InVCSn (P3m1)

InVCSn was modelled from GaVCGe (P3m1; itself made from SiC by substitution) by replacing Ge by Sn, then replacing Ga by In.

How was it computed?
PBE: plane-wave DFT (VASP), gave the structure
PET-OMat-S: machine-learned potential, relaxed for itself

Computing times, on virtual CPUs of a shared server
Method | k-points | One run
PBE (VASP) | 13×13×5 | 2.4 min on 2 CPUs
revTPSS (VASP) | 13×13×5 | 34 min on 2 CPUs
PET-OMat-S | n/a | under 1 s on 1 CPU
One run is the wall time to compute the 4-atom cell from scratch, at fixed geometry with those k-points, plus any analysis of its bands, orbitals and charges, which differs between methods.

A machine-learned potential finds that this structure, once disturbed, distorts and gains at least 84 meV per atom. The density of states is a broadened average over interpolated bands, and can be 20% or more from the value at the Fermi level itself. The formation energy's elemental references include diamond-cubic C. The Fermi velocity is from interpolated bands, which at times puts it 10 to 20% too low. The spins were started parallel, and another order may lie lower.

What does the calculation predict?
Formation energy (eV/atom): PBE gives 0.701, PET-OMat-S gives 0.677
Spin moment per atom (μB): PBE gives 0.17
Volume per atom (Å³): PBE gives 20.15, PET-OMat-S gives 20.25
Bulk modulus (GPa): PET-OMat-S gives 60
Density of states at E_F (states/eV per atom): PBE gives 0.70
Mean Fermi velocity (10⁵ m/s): PBE gives 2.8

It has no band gap in PBE, and the states at the Fermi level are mainly V d. Local-orbital PBE in the program CP2K has no result, as it failed a test of convergence.

What is known of its stability?
At 0 K, PET-OMat-S finds it unstable, with imaginary vibration in a supercell of 16 atoms (down to 113i cm⁻¹). In PBE it is unstable against its elements.

Where are the atoms?
The crystal is trigonal, P3m1 (No. 156), with a = 3.501 Å, c = 7.593 Å. Its sites are C 1b (1/3, 2/3, 0.845); V 1b (1/3, 2/3, 0.609); In 1c (2/3, 1/3, 0.957); Sn 1c (2/3, 1/3, 0.339).